Tetragonal TaNi3Al2 from first principles

This crystal was derived from TaIr3Al2 (P4/mmm) by replacing Ir by Ni.

Method
Our DFT code relaxed the cell in r2SCAN, with our DFT code's soft PAW datasets, plane waves to 500 eV, Gaussian smearing of 0.1 eV. A copy was also relaxed with PBEsol (our DFT code).

Computing times, on virtual CPUs of a shared AMD EPYC server
Method | k-points | One run
r2SCAN (our DFT code) | 13×13×4 | 26 s on 1 CPU
PBEsol (our DFT code) | 13×13×4 | 28 s on 1 CPU
revTPSS (VASP) | 13×13×4 | not given
HSE06 (our DFT code) | 11×11×3 | 30 s on 4 CPUs
One run is the wall time to compute the 6-atom cell from scratch, at fixed geometry with those k-points, plus any analysis of its bands, orbitals and charges, which differs between methods.

The properties listed below are for a state with no moment on Ni. The plasma energy is the unscreened one, from the bands' slopes on the Fermi surface, which was sampled on a fine grid of its own, and not on the k-mesh. It is not the plasmon's energy, which is shifted by transitions between bands. Among metals that have been measured, Drude fits to optical data mostly come within 10% of such values for simple and noble metals. They are up to about 40% lower for transition metals and their compounds, and lower still for strongly correlated ones. The mean over directions is a root mean square. Spin-orbit coupling can matter with Ta: in tests on metals with 5d elements, it lowered the plasma energy by 5% typically and 17% at most. The resistivity is only the part that phonons cause in a perfect, ordered crystal, by the Boltzmann equation with harmonic phonons and no thermal expansion. In tests, half of 74 compounds measured 1.1 to 2 times r2SCAN's value, or 1.2 to 2.1 times PBEsol's, in part from their defects. A quarter measured more, carbides often several times as much, and a few about a third less than was computed. Spin-orbit coupling is left out, and can matter with Ta: in tests with Ta, W, Re, Ir and Pt, leaving it out put the resistivity 4 to 36% low. The mean over directions is the inverse of the mean conductivity, and is near a polycrystal's value.

Structure
The crystal is tetragonal (P4/mmm). Its primitive cell in extended XYZ format, in Å:
6
Lattice="2.8409 0 0 0 2.8409 0 0 0 9.2776" pbc="T T T"
Al 0 0 3.193
Al 0 0 6.084
Ta 0 0 0
Ni 1.42 1.42 4.639
Ni 1.42 1.42 1.806
Ni 1.42 1.42 7.472

Properties
Formation energy (eV/atom): r2SCAN gives −0.514, PBEsol gives −0.522
Volume per atom (Å³): r2SCAN gives 12.48, PBEsol gives 12.41
Resistivity from phonons at 300 K (mean over directions), in μΩ cm: r2SCAN gives 13.3, PBEsol gives 12.9
Drude plasma energy (mean over directions), in eV: r2SCAN gives 6.41, PBEsol gives 6.35

It has no band gap in r2SCAN, and the states at the Fermi level are mainly Ni d and Ta d. It has none in HSE06 either.

Stability
At 0 K, r2SCAN finds no imaginary vibration in a supercell of 300 atoms, though the machine-learned potential SevenNet-0 finds almost no stiffness against one strain.